Relaxed structures: GaAl4P2As3

In GaAl4P2As3, every P atom was replaced by N or Sb. Each began in the structure of GaAl4P2As3, and the atoms and the lattice relaxed within its symmetry.

GaAl4N2As3 (R3m), relaxed in r2SCAN:
{"group": "R3m", "cell": {"a": 3.648, "c": 45.493}, "sites": [["Al", "3a", 0, 0, 0.1957], ["Al", "3a", 0, 0, 0.4014], ["Al", "3a", 0, 0, 0.6047], ["Al", "3a", 0, 0, 0.7869], ["As", "3a", 0, 0, 0.2491], ["As", "3a", 0, 0, 0.6582], ["As", "3a", 0, 0, 0.8401], ["Ga", "3a", 0, 0, 0.0142], ["N", "3a", 0, 0, 0.0573], ["N", "3a", 0, 0, 0.4425]]}

GaAl4N2As3 (R3m), relaxed in PBEsol:
{"group": "R3m", "cell": {"a": 3.634, "c": 45.698}, "sites": [["Al", "3a", 0, 0, 0.1957], ["Al", "3a", 0, 0, 0.4014], ["Al", "3a", 0, 0, 0.605], ["Al", "3a", 0, 0, 0.7863], ["As", "3a", 0, 0, 0.2489], ["As", "3a", 0, 0, 0.6582], ["As", "3a", 0, 0, 0.8397], ["Ga", "3a", 0, 0, 0.0148], ["N", "3a", 0, 0, 0.0576], ["N", "3a", 0, 0, 0.4425]]}

GaAl4Sb2As3 (R3m), relaxed in r2SCAN:
{"group": "R3m", "cell": {"a": 4.156, "c": 50.954}, "sites": [["Al", "3a", 0, 0, 0.2018], ["Al", "3a", 0, 0, 0.4], ["Al", "3a", 0, 0, 0.5984], ["Al", "3a", 0, 0, 0.8052], ["As", "3a", 0, 0, 0.2501], ["As", "3a", 0, 0, 0.6466], ["As", "3a", 0, 0, 0.8535], ["Ga", "3a", 0, 0, 0.9952], ["Sb", "3a", 0, 0, 0.0471], ["Sb", "3a", 0, 0, 0.4521]]}

GaAl4Sb2As3 (R3m), relaxed in PBEsol:
{"group": "R3m", "cell": {"a": 4.148, "c": 50.862}, "sites": [["Al", "3a", 0, 0, 0.1947], ["Al", "3a", 0, 0, 0.4016], ["Al", "3a", 0, 0, 0.6001], ["Al", "3a", 0, 0, 0.7982], ["As", "3a", 0, 0, 0.1464], ["As", "3a", 0, 0, 0.3533], ["As", "3a", 0, 0, 0.7498], ["Ga", "3a", 0, 0, 0.005], ["Sb", "3a", 0, 0, 0.548], ["Sb", "3a", 0, 0, 0.9531]]}
